Computed properties of ScHfIn (P4/nmm)

This crystal was derived from ScHfSn (P4/nmm) by replacing Sn by In.

Structure relaxed by r2SCAN in the program VASP. Also run on that structure: all-electron WC (FLEUR). Relaxed separately: PBEsol (Quantum ESPRESSO) and the machine-learned potential PET-MAD-S 1.6.

Computing times, on virtual CPUs of a shared AMD EPYC server
Method | k-points | One run
r2SCAN (VASP) | 8×8×5 | not given
r2SCAN (GPAW) | 8×8×5 | 5.8 min on 4 CPUs
PBEsol (Quantum ESPRESSO) | 8×8×5 | not given
WC (FLEUR) | 8×8×5 | not given
v2-sregTM (VASP) | 8×8×5 | not given
PET-MAD-S 1.6 | n/a | under 1 s on 1 CPU
One run is the wall time to compute the 6-atom cell from scratch, at fixed geometry with those k-points, plus any analysis of its bands, orbitals and charges, which differs between methods.

The density of states is a broadened average over interpolated bands, and can be 20% or more from the value at the Fermi level itself.

The crystal is tetragonal (P4/nmm). Its primitive cell in extended XYZ format, in Å:
6
Lattice="4.2486 0 0 0 4.2486 0 0 0 7.8361" pbc="T T T"
Sc 2.124 0 2.594
Sc 0 2.124 5.242
In 2.124 0 5.652
In 0 2.124 2.184
Hf 0 0 0
Hf 2.124 2.124 0

At 0 K, PET-MAD-S 1.6 finds no imaginary vibration in a supercell of 24 atoms.

Property | r2SCAN | PBEsol | PET-MAD-S 1.6 | WC
Formation energy (eV/atom) | −0.280 | −0.229 | −0.274 | n/a
Volume per atom (Å³) | 23.57 | 22.85 | 23.61 | n/a
Bulk modulus (GPa) | n/a | n/a | 69 | n/a
Density of states at E_F (states/eV per atom) | 0.82 | 0.83 | n/a | 0.89

It has no band gap in r2SCAN, and the states at the Fermi level are mainly Hf d and Sc d.